Relaxed structures: ScInAl2O6

In ScInAl2O6, a fraction x of the Al atoms was replaced by Ga. Every composition used one cell of 10 atoms with 2 of these sites, and the atoms and the lattice relaxed.

ScInAl2O6 (R3), relaxed in WC (GPAW):
{"group": "R3", "cell": {"a": 5.113, "c": 13.3}, "sites": [["Al", "3a", 0, 0, 0.3493], ["Al", "3a", 0, 0, 0.8524], ["In", "3a", 0, 0, 0.1306], ["O", "9b", 0.0574, 0.7131, 0.9233], ["O", "9b", 0.069, 0.349, 0.421], ["Sc", "3a", 0, 0, 0.6349]]}

ScInAl2O6 (R3), relaxed in LAK (VASP):
{"group": "R3", "cell": {"a": 5.137, "c": 13.362}, "sites": [["Al", "3a", 0, 0, 0.1474], ["Al", "3a", 0, 0, 0.6505], ["In", "3a", 0, 0, 0.8695], ["O", "9b", 0.0097, 0.6157, 0.4103], ["O", "9b", 0.0135, 0.4037, 0.9123], ["Sc", "3a", 0, 0, 0.3648]]}

ScInAlGaO6 (R3), relaxed in WC (GPAW):
{"group": "R3", "cell": {"a": 5.176, "c": 13.586}, "sites": [["Al", "3a", 0, 0, 0.1478], ["Ga", "3a", 0, 0, 0.6483], ["In", "3a", 0, 0, 0.8643], ["O", "9b", 0.0064, 0.6276, 0.4133], ["O", "9b", 0.0287, 0.399, 0.9123], ["Sc", "3a", 0, 0, 0.3628]]}

ScInAlGaO6 (R3), relaxed in LAK (VASP):
{"group": "R3", "cell": {"a": 5.203, "c": 13.672}, "sites": [["Al", "3a", 0, 0, 0.8524], ["Ga", "3a", 0, 0, 0.3533], ["In", "3a", 0, 0, 0.1362], ["O", "9b", 0.0476, 0.7099, 0.9194], ["O", "9b", 0.0663, 0.3589, 0.4209], ["Sc", "3a", 0, 0, 0.6374]]}
